Relaxed structures: In7P2As3Sb2

In In7P2As3Sb2, every In atom was replaced by B, Al or Ga. Each began in the structure of In7P2As3Sb2, and the atoms and the lattice relaxed within its symmetry.

B7P2As3Sb2 (R3m), relaxed in PBEsol:
{"group": "R3m", "cell": {"a": 3.419, "c": 58.743}, "sites": [["As", "3a", 0, 0, 0.1081], ["As", "3a", 0, 0, 0.532], ["As", "3a", 0, 0, 0.9648], ["B", "3a", 0, 0, 0.1434], ["B", "3a", 0, 0, 0.2866], ["B", "3a", 0, 0, 0.4297], ["B", "3a", 0, 0, 0.5667], ["B", "3a", 0, 0, 0.7197], ["B", "3a", 0, 0, 0.8536], ["B", "3a", 0, 0, 0.9995], ["P", "3a", 0, 0, 0.3965], ["P", "3a", 0, 0, 0.8204], ["Sb", "3a", 0, 0, 0.2481], ["Sb", "3a", 0, 0, 0.6809]]}
